Crystal record: MgCuZn (Pm)

MgCuZn was modelled from MgRhZn (Pm) by replacing Rh by Cu.

Method
Structure relaxed by PBEsol in our DFT code. Relaxed separately: the hybrid HSE06 (our DFT code).

Computing times, on virtual CPUs of a shared AMD EPYC server
Method | k-points | One run
PBEsol (our DFT code) | 9×13×6 | 86 s on 1 CPU
r2SCAN (our DFT code) | 9×13×6 | 89 s on 1 CPU
HSE06 (our DFT code) | 7×11×5 | 91 s on 4 CPUs
HISS (our DFT code) | 7×11×5 | 94 s on 4 CPUs
One run is the wall time to compute the 6-atom cell from scratch, at fixed geometry with those k-points, plus any analysis of its bands, orbitals and charges, which differs between methods.

PBEsol: This metal's shear constants change too much with the k-mesh or smearing to give. The plasma energy is the unscreened one, from the bands' slopes on the Fermi surface, which was sampled on a fine grid of its own, and not on the k-mesh. It is not the plasmon's energy, which is shifted by transitions between bands. Among metals that have been measured, Drude fits to optical data mostly come within 10% of such values for simple and noble metals. They are up to about 40% lower for transition metals and their compounds, and lower still for strongly correlated ones. The mean over directions is a root mean square. The product ρλ of resistivity and mean free path follows from the Fermi surface alone, which was sampled on a fine grid of its own, and not on the k-mesh. It assumes one mean free path λ for all electrons, and gives neither ρ nor λ by itself. The smaller it is, the less resistivity a thin film's or wire's surfaces add. As a guide to real films it is rough: among metals that have been measured, fits to resistivity against thickness match it for some, and are larger for most, at times tenfold. The mean over directions is a harmonic one. HSE06 tends to make a metal's bands too wide and its moments too large, so a GGA is often nearer to measurement.

Structure
Monoclinic, Pm (No. 6), with a = 4.397 Å, b = 3.052 Å, c = 6.871 Å, β = 107.5°
Mg 1a (0.980, 0, 0.000), 1b (0.770, 1/2, 0.609)
Zn 1b (0.459, 1/2, 0.956), 1b (0.147, 1/2, 0.348)
Cu 1a (0.607, 0, 0.268), 1a (0.293, 0, 0.658)

Properties
Method | Formation energy (eV/atom) | Volume per atom (Å³) | Drude plasma energy (mean over directions), in eV | Resistivity times mean free path, ρλ (mean over directions), in 10⁻¹⁶ Ω m²
PBEsol | −0.040 | 14.66 | 7.16 | 11.0
HSE06 | −0.067 | 15.43 | n/a | n/a

It has no band gap in PBEsol. It has none in HSE06 or HISS either. VdW-DF2 in the program VASP disagrees on the volume per atom, giving 16.73 Å³.

Stability
At 0 K, PBEsol finds an imaginary vibration in a supercell of 144 atoms, which may only come from too few k-points. The machine-learned potential PET-MAD-S 1.6 relaxes the crystal into a higher symmetry, or very nearly so.